Trigonal RuNi2Ag from first principles

This crystal was built from CoNi2Cu (R-3m) by replacing Cu by Ag, then replacing Co by Ru.

How was it computed?
r2SCAN: meta-GGA DFT (our DFT code), gave the structure
HSE06: hybrid DFT (our DFT code), relaxed for itself
PBEsol: plane-wave DFT (our DFT code), relaxed for itself
PBEsol+SOC: plane-wave DFT (VASP), at the r2SCAN geometry

Computing times, on virtual CPUs of a shared AMD EPYC server
Method | k-points | One run
r2SCAN (our DFT code) | 15×15×15 | 85 s on 1 CPU
PBEsol (our DFT code) | 15×15×15 | 53 s on 1 CPU
PBEsol+SOC (VASP) | 15×15×15 | not given
r2SCAN-L (VASP) | 15×15×15 | not given
r2SCAN (our DFT code, second run) | 15×15×15 | 55 s on 1 CPU
HSE06 (our DFT code) | 12×12×12 | 45 s on 8 CPUs
One run is the wall time to compute the 4-atom cell from scratch, at fixed geometry with those k-points, plus any analysis of its bands, orbitals and charges, which differs between methods.

The properties listed below are for a state with no moment on Ni. HSE06 tends to make a metal's bands too wide and its moments too large, so a GGA is often nearer to measurement. The density of states is a broadened average over interpolated bands, and can be 20% or more from the value at the Fermi level itself.

Where are the atoms?
data_RuNi2Ag
_symmetry_space_group_name_H-M 'R-3m'
_symmetry_Int_Tables_number 166
_cell_length_a 2.656
_cell_length_b 2.656
_cell_length_c 25.5
_cell_angle_alpha 90
_cell_angle_beta 90
_cell_angle_gamma 120
loop_
_atom_site_label
_atom_site_fract_x
_atom_site_fract_y
_atom_site_fract_z
Ru1 0 0 0
Ni1 0 0 0.255
Ag1 0 0 0.5

What does the calculation predict?
Property | Method and value
Formation energy (eV/atom) | r2SCAN gives 0.266, HSE06 gives 0.349, PBEsol gives 0.217
Volume per atom (Å³) | r2SCAN gives 12.98, HSE06 gives 12.99, PBEsol gives 12.77
Bulk modulus (GPa) | PBEsol gives 207
Density of states at E_F (states/eV per atom) | r2SCAN gives 1.05, HSE06 gives 0.57, PBEsol gives 1.18, PBEsol+SOC gives 1.19
Shear modulus (GPa) | PBEsol gives 88
Debye temperature from elasticity (K) | PBEsol gives 411

It has no band gap in r2SCAN, and the states at the Fermi level are mainly Ni d and Ru d. It has none in HSE06 either.

What is known of its stability?
At 0 K, r2SCAN finds no imaginary vibration at the zone centre. In r2SCAN it is unstable against its elements.